K3NaAg2Te3 (Amm2)

K3NaAg2Te3 was built from KNaTe (P-62m) by replacing 66.7% of the Na by Ag in an ordered pattern.

Method
We optimised the atoms and lattice with plane-wave r2SCAN, keeping the symmetry. For comparison we relaxed it with the hybrid HSE06, PBEsol and the machine-learned potential SevenNet-l3i5.

Computing times, on virtual CPUs of a shared Intel Xeon server
Method | k-points | One run
r2SCAN | 5×5×7 | 3.2 min on 4 CPUs
PBEsol | 5×5×7 | 2.5 min on 2 CPUs
r2SCAN+D4 | 5×5×7 | 3.4 min on 2 CPUs
HSE06 | 5×5×7 | 3.6 min on 16 CPUs
SevenNet-l3i5 | n/a | 1.1 s on 1 CPU
One run is the wall time to compute the 9-atom cell from scratch, at fixed geometry with those k-points, plus any analysis of its bands, orbitals and charges, which differs between methods.

A machine-learned potential finds that this structure, once disturbed, distorts and gains at least 19 meV per atom. Spin-orbit coupling is left out of the properties listed below, though the crystal holds Te.

Structure
Orthorhombic, Amm2 (No. 38), with a = 5.142 Å, b = 13.022 Å, c = 8.078 Å
Ag 4e (1/2, 0.3830, 0.364)
Na 2b (1/2, 0, 0.230)
K 4d (0, 0.2227, 0.232), 2a (0, 0, 0.571)
Te 2a (0, 0, 0.984), 4e (1/2, 0.3258, 0.011)

Stability
At 0 K, SevenNet-l3i5 finds it unstable, with imaginary vibration at the zone centre (down to 38i cm⁻¹).

Properties
Property | r2SCAN | HSE06 | PBEsol | SevenNet-l3i5
Band gap (eV) | 0.71 | 1.10 | 0.19 | n/a
Formation energy (eV/atom) | −0.852 | −0.822 | −0.681 | −0.726
Volume per atom (Å³) | 30.05 | 30.43 | 28.72 | 30.94
Harmonic-mean electron mass (m_e) | 0.121 | 0.129 | n/a | n/a
Harmonic-mean hole mass (m_e) | 0.28 | 0.31 | n/a | n/a

In r2SCAN the gap is direct; the valence edge is mainly Te p; the conduction edge is mainly Ag s, Te s and Na s.